Crystal record: BaBi2O6 (P-31m)

The starting structure is a calculated one, made by putting other elements into a structure from the Materials Project or the Crystallography Open Database and relaxing it with the learned potential PET-OMat.

Method
HSE06: hybrid DFT (our DFT code), gave the structure
G0W0@HSE06: many-body GW (VASP), at the HSE06 geometry

Computing times, on virtual CPUs of a shared AMD EPYC server
Method | k-points | One run
HSE06 (our DFT code) | 6×6×5 | 52 s on 4 CPUs
HSE06 (VASP) | 3×3×3 | not given
r2SCAN (our DFT code) | 6×6×5 | 37 s on 1 CPU
r2SCAN+D3(BJ) (VASP) | 6×6×5 | not given
TASK (VASP) | 6×6×5 | not given
HISS (our DFT code) | 3×3×3 | 42 s on 1 CPU
G0W0@HSE06 (VASP) | 3×3×2 | not given
evGW@r2SCAN (VASP) | 3×3×2 | not given
One run is the wall time to compute the 9-atom cell from scratch, at fixed geometry with those k-points, plus any analysis of its bands, orbitals and charges, which differs between methods. Semilocal runs correct the energies, forces and stresses of HSE06 (VASP) for a coarse k-mesh, and a single run's time leaves them out.

The G0W0@HSE06 k-mesh misses a band edge, which was reached by a step of 0.09 eV along the r2SCAN bands. Spin-orbit coupling is left out of the properties listed below, though the crystal holds Bi.

Structure
The crystal is trigonal (P-31m). Its primitive cell in extended XYZ format, in Å:
9
Lattice="5.5762 0 0 -2.7881 4.8291 0 0 0 5.7864" pbc="T T T"
O 2.122 0 1.725
O 3.454 0 4.061
O -1.061 1.838 1.725
O -1.727 2.991 4.061
O 1.727 2.991 1.725
O 1.061 1.838 4.061
Ba 0 0 0
Bi 0 3.219 2.893
Bi 2.788 1.61 2.893

Properties
Band gap (eV): HSE06 gives 2.96, G0W0@HSE06 gives 3.66
Formation energy (eV/atom): HSE06 gives −1.319
Volume per atom (Å³): HSE06 gives 17.31

In HSE06 the gap is nearly direct; the conduction edge is mainly O p and Bi s. evGW@r2SCAN tends to overestimate gaps. The self-consistent evGW@r2SCAN in the program VASP gives a band gap of 3.80 eV. Local-orbital PBEsol+D3(BJ) in the program SIESTA disagrees on the band gap, giving 1.19 eV. LDA in the program VASP disagrees on the band gap, giving 1.43 eV.

Experiment
The measured lattice constant a is 5.57534 Å (Saiduzzaman et al., 2017; one of 2 reports), while HSE06 gives 5.576 Å. The measured lattice constant c is 5.7381 Å (Saiduzzaman et al., 2017; one of 2 reports), while HSE06 gives 5.786 Å. The measured volume per atom is 17.16 Å³ (Saiduzzaman et al., 2017; one of 2 reports), while HSE06 gives 17.31 Å³. The measured band gap is 2.6 eV at 295 K (Spooner et al., 2021), while G0W0@HSE06 gives 3.66 eV.

Stability
At 0 K, PBEsol in our DFT code finds no imaginary vibration at the zone centre.